Relaxed structures: HfRuFeGa

Films of HfRuFeGa with (110) faces were cut to different thicknesses. Each has the bulk's composition, and bare surfaces. The in-plane lattice was held at the bulk's, and all atoms relaxed.

HfRuFeGa (F-43m), spin-polarized, relaxed in PBEsol:
{"group": "F-43m", "cell": {"a": 6.094}, "sites": [["Fe", "4c", 0.25, 0.25, 0.25], ["Ga", "4b", 0, 0, 0.5], ["Hf", "4a", 0, 0, 0], ["Ru", "4d", 0.25, 0.25, 0.75]]}

The (110) surface of HfRuFeGa (F-43m), 4.3 Å film, spin-polarized, relaxed in r2SCAN:
8
Lattice="6.1415 0 0 0 4.3427 0 0 0 15.1547" pbc="T T F"
Ga 0.012 2.171 6.348
Hf 2.998 2.171 6.294
Fe 4.841 0 6.661
Ru 1.361 0 6.769
Ru 4.432 2.171 8.386
Fe 1.77 2.171 8.494
Ga 3.083 0 8.807
Hf 6.069 0 8.86

The (110) surface of HfRuFeGa (F-43m), 4.3 Å film, spin-polarized, relaxed in PBEsol:
8
Lattice="6.0945 0 0 0 4.3095 0 0 0 15.1547" pbc="T T F"
Hf 3.058 2.155 6.34
Ga 6.065 2.155 6.401
Ru 1.347 0 6.696
Fe 4.766 0 6.74
Fe 1.718 2.155 8.414
Ru 4.394 2.155 8.459
Hf 0.011 0 8.815
Ga 3.018 0 8.753

The (110) surface of HfRuFeGa (F-43m), 8.6 Å film, spin-polarized, relaxed in r2SCAN:
16
Lattice="6.1415 0 0 0 4.3427 0 0 0 19.4642" pbc="T T F"
Ga 0.012 2.171 6.398
Hf 2.963 2.171 6.448
Ru 1.428 0 6.544
Fe 4.746 0 6.514
Ru 4.597 2.171 8.528
Ga 3.048 0 8.647
Fe 1.585 2.171 8.588
Hf 0.044 0 8.723
Hf 3.115 2.171 10.741
Ga 6.119 2.171 10.817
Ru 1.526 0 10.936
Fe 4.656 0 10.876
Ru 4.499 2.171 12.921
Hf 6.034 0 13.016
Fe 1.675 2.171 12.951
Ga 3.083 0 13.066

The (110) surface of HfRuFeGa (F-43m), 8.6 Å film, spin-polarized, relaxed in PBEsol:
16
Lattice="6.0945 0 0 0 4.3095 0 0 0 19.4642" pbc="T T F"
Hf 2.967 2.155 6.444
Ga 6.08 2.155 6.38
Ru 1.389 0 6.587
Fe 4.707 0 6.636
Ru 4.579 2.155 8.54
Ga 3.029 0 8.642
Fe 1.577 2.155 8.579
Hf 0.05 0 8.771
Hf 3.097 2.155 10.693
Ga 6.076 2.155 10.822
Ru 1.532 0 10.924
Fe 4.624 0 10.886
Fe 1.66 2.155 12.828
Ru 4.437 2.155 12.878
Hf 6.014 0 13.02
Ga 3.033 0 13.084
